Relaxed structures: PtRh2Ni3Al6

Biaxial strain was applied to PtRh2Ni3Al6 in the (100) plane. Positive strain is tensile. Indices refer to the conventional cell of the ordered crystal (Pmm2). The atoms and the rest of the lattice relaxed, so that the only stress is the imposed one.

PtRh2Ni3Al6 (Pmm2), +1.5% biaxial strain in the (100) plane, relaxed in PBEsol (VASP):
{"group": "Pmm2", "cell": {"a": 2.841, "b": 5.927, "c": 9.178}, "sites": [["Al", "2g", 0, 0.2275, 0.338], ["Al", "2g", 0, 0.2494, 0.9952], ["Al", "2g", 0, 0.2565, 0.667], ["Ni", "1c", 0.5, 0, 0.157], ["Ni", "1c", 0.5, 0, 0.5122], ["Ni", "1d", 0.5, 0.5, 0.8324], ["Pt", "1d", 0.5, 0.5, 0.173], ["Rh", "1c", 0.5, 0, 0.8296], ["Rh", "1d", 0.5, 0.5, 0.4952]]}

PtRh2Ni3Al6 (Pmm2), +3% biaxial strain in the (100) plane, relaxed in PBEsol (VASP):
{"group": "Pmm2", "cell": {"a": 2.805, "b": 6.015, "c": 9.313}, "sites": [["Al", "2g", 0, 0.2269, 0.3388], ["Al", "2g", 0, 0.251, 0.9946], ["Al", "2g", 0, 0.2565, 0.6668], ["Ni", "1c", 0.5, 0, 0.1554], ["Ni", "1c", 0.5, 0, 0.5133], ["Ni", "1d", 0.5, 0.5, 0.8305], ["Pt", "1d", 0.5, 0.5, 0.1753], ["Rh", "1c", 0.5, 0, 0.8299], ["Rh", "1d", 0.5, 0.5, 0.4953]]}

PtRh2Ni3Al6 (Pmm2), +4.5% biaxial strain in the (100) plane, relaxed in PBEsol (VASP):
{"group": "Pmm2", "cell": {"a": 2.777, "b": 6.102, "c": 9.449}, "sites": [["Al", "2g", 0, 0.2269, 0.3392], ["Al", "2g", 0, 0.2523, 0.9944], ["Al", "2g", 0, 0.2557, 0.6665], ["Ni", "1c", 0.5, 0, 0.154], ["Ni", "1c", 0.5, 0, 0.5135], ["Ni", "1d", 0.5, 0.5, 0.8286], ["Pt", "1d", 0.5, 0.5, 0.1771], ["Rh", "1c", 0.5, 0, 0.8305], ["Rh", "1d", 0.5, 0.5, 0.4959]]}

PtRh2Ni3Al6 (Pmm2), +4.5% biaxial strain in the (100) plane, other dimensions held, relaxed in PBEsol (VASP):
{"group": "Pmm2", "cell": {"a": 2.889, "b": 6.102, "c": 9.449}, "sites": [["Al", "2g", 0, 0.2305, 0.3387], ["Al", "2g", 0, 0.2499, 0.9947], ["Al", "2g", 0, 0.2556, 0.6669], ["Ni", "1c", 0.5, 0, 0.1568], ["Ni", "1c", 0.5, 0, 0.5117], ["Ni", "1d", 0.5, 0.5, 0.8307], ["Pt", "1d", 0.5, 0.5, 0.1739], ["Rh", "1c", 0.5, 0, 0.8296], ["Rh", "1d", 0.5, 0.5, 0.4967]]}
